Relaxed structures: Ba2CrNbO6

In Ba2CrNbO6, a fraction x of the Ba atoms was replaced by Sr. Every composition used one cell of 10 atoms with 2 of these sites, and the atoms and the lattice relaxed.

Ba2CrNbO6 (Fm-3m), spin-polarized, not the ground state, relaxed in HSE06 (VASP):
{"group": "Fm-3m", "cell": {"a": 8.028}, "sites": [["Ba", "8c", 0.25, 0.25, 0.25], ["Cr", "4a", 0, 0, 0], ["Nb", "4b", 0, 0, 0.5], ["O", "24e", 0, 0, 0.2522]]}

Ba2CrNbO6 (Fm-3m), spin-polarized, not the ground state, relaxed in PBEsol+U (Quantum ESPRESSO):
{"group": "Fm-3m", "cell": {"a": 8.044}, "sites": [["Ba", "8c", 0.25, 0.25, 0.25], ["Cr", "4a", 0, 0, 0], ["Nb", "4b", 0, 0, 0.5], ["O", "24e", 0, 0, 0.2521]]}

Ba2CrNbO6 (Fm-3m), spin-polarized, not the ground state, relaxed in rSCAN (VASP):
{"group": "Fm-3m", "cell": {"a": 8.045}, "sites": [["Ba", "8c", 0.25, 0.25, 0.25], ["Cr", "4a", 0, 0, 0], ["Nb", "4b", 0, 0, 0.5], ["O", "24e", 0, 0, 0.2513]]}

Ba2CrNbO6 (Fm-3m), spin-polarized, not the ground state, relaxed in r2SCAN-L (VASP):
{"group": "Fm-3m", "cell": {"a": 8.059}, "sites": [["Ba", "8c", 0.25, 0.25, 0.25], ["Cr", "4a", 0, 0, 0], ["Nb", "4b", 0, 0, 0.5], ["O", "24e", 0, 0, 0.251]]}

Ba2CrNbO6 (Fm-3m), spin-polarized, not the ground state, relaxed in LDA+U (SIESTA):
{"group": "Fm-3m", "cell": {"a": 7.963}, "sites": [["Ba", "8c", 0.25, 0.25, 0.25], ["Cr", "4a", 0, 0, 0], ["Nb", "4b", 0, 0, 0.5], ["O", "24e", 0, 0, 0.2506]]}

BaSrCrNbO6 (F-43m), spin-polarized, not the ground state, relaxed in PBEsol (VASP):
{"group": "F-43m", "cell": {"a": 7.917}, "sites": [["Ba", "4d", 0.25, 0.25, 0.75], ["Cr", "4a", 0, 0, 0], ["Nb", "4b", 0, 0, 0.5], ["O", "24f", 0, 0, 0.2492], ["Sr", "4c", 0.25, 0.25, 0.25]]}

BaSrCrNbO6 (F-43m), spin-polarized, not the ground state, relaxed in r2SCAN (VASP):
{"group": "F-43m", "cell": {"a": 7.979}, "sites": [["Ba", "4d", 0.25, 0.25, 0.75], ["Cr", "4a", 0, 0, 0], ["Nb", "4b", 0, 0, 0.5], ["O", "24f", 0, 0, 0.2506], ["Sr", "4c", 0.25, 0.25, 0.25]]}

BaSrCrNbO6 (F-43m), spin-polarized, not the ground state, relaxed in PBEsol+U (Quantum ESPRESSO):
{"group": "F-43m", "cell": {"a": 7.966}, "sites": [["Ba", "4c", 0.25, 0.25, 0.25], ["Cr", "4a", 0, 0, 0], ["Nb", "4b", 0, 0, 0.5], ["O", "24f", 0, 0, 0.2512], ["Sr", "4d", 0.25, 0.25, 0.75]]}

BaSrCrNbO6 (F-43m), spin-polarized, not the ground state, relaxed in rSCAN (VASP):
{"group": "F-43m", "cell": {"a": 7.967}, "sites": [["Ba", "4c", 0.25, 0.25, 0.25], ["Cr", "4a", 0, 0, 0], ["Nb", "4b", 0, 0, 0.5], ["O", "24f", 0, 0, 0.2505], ["Sr", "4d", 0.25, 0.25, 0.75]]}

BaSrCrNbO6 (F-43m), spin-polarized, not the ground state, relaxed in r2SCAN-L (VASP):
{"group": "F-43m", "cell": {"a": 7.983}, "sites": [["Ba", "4c", 0.25, 0.25, 0.25], ["Cr", "4a", 0, 0, 0], ["Nb", "4b", 0, 0, 0.5], ["O", "24f", 0, 0, 0.2502], ["Sr", "4d", 0.25, 0.25, 0.75]]}

BaSrCrNbO6 (F-43m), spin-polarized, not the ground state, relaxed in LDA+U (SIESTA):
{"group": "F-43m", "cell": {"a": 7.887}, "sites": [["Ba", "4d", 0.25, 0.25, 0.75], ["Cr", "4a", 0, 0, 0], ["Nb", "4b", 0, 0, 0.5], ["O", "24f", 0, 0, 0.2498], ["Sr", "4c", 0.25, 0.25, 0.25]]}

Sr2CrNbO6 (Fm-3m), spin-polarized, not the ground state, unstable to distortion according to a learned potential, relaxed in HSE06 (VASP):
{"group": "Fm-3m", "cell": {"a": 7.873}, "sites": [["Cr", "4a", 0, 0, 0], ["Nb", "4b", 0, 0, 0.5], ["O", "24e", 0, 0, 0.2505], ["Sr", "8c", 0.25, 0.25, 0.25]]}

Sr2CrNbO6 (Fm-3m), spin-polarized, not the ground state, unstable to distortion according to a learned potential, relaxed in PBEsol (VASP):
{"group": "Fm-3m", "cell": {"a": 7.841}, "sites": [["Cr", "4a", 0, 0, 0], ["Nb", "4b", 0, 0, 0.5], ["O", "24e", 0, 0, 0.2484], ["Sr", "8c", 0.25, 0.25, 0.25]]}

Sr2CrNbO6 (Fm-3m), spin-polarized, not the ground state, unstable to distortion according to a learned potential, relaxed in r2SCAN (VASP):
{"group": "Fm-3m", "cell": {"a": 7.895}, "sites": [["Cr", "4a", 0, 0, 0], ["Nb", "4b", 0, 0, 0.5], ["O", "24e", 0, 0, 0.2498], ["Sr", "8c", 0.25, 0.25, 0.25]]}

Sr2CrNbO6 (Fm-3m), spin-polarized, not the ground state, unstable to distortion according to a learned potential, relaxed in PBEsol+U (Quantum ESPRESSO):
{"group": "Fm-3m", "cell": {"a": 7.88}, "sites": [["Cr", "4a", 0, 0, 0], ["Nb", "4b", 0, 0, 0.5], ["O", "24e", 0, 0, 0.2502], ["Sr", "8c", 0.25, 0.25, 0.25]]}

Sr2CrNbO6 (Fm-3m), spin-polarized, not the ground state, unstable to distortion according to a learned potential, relaxed in rSCAN (VASP):
{"group": "Fm-3m", "cell": {"a": 7.883}, "sites": [["Cr", "4a", 0, 0, 0], ["Nb", "4b", 0, 0, 0.5], ["O", "24e", 0, 0, 0.2497], ["Sr", "8c", 0.25, 0.25, 0.25]]}

Sr2CrNbO6 (Fm-3m), spin-polarized, not the ground state, unstable to distortion according to a learned potential, relaxed in LDA+U (SIESTA):
{"group": "Fm-3m", "cell": {"a": 7.805}, "sites": [["Cr", "4a", 0, 0, 0], ["Nb", "4b", 0, 0, 0.5], ["O", "24e", 0, 0, 0.249], ["Sr", "8c", 0.25, 0.25, 0.25]]}
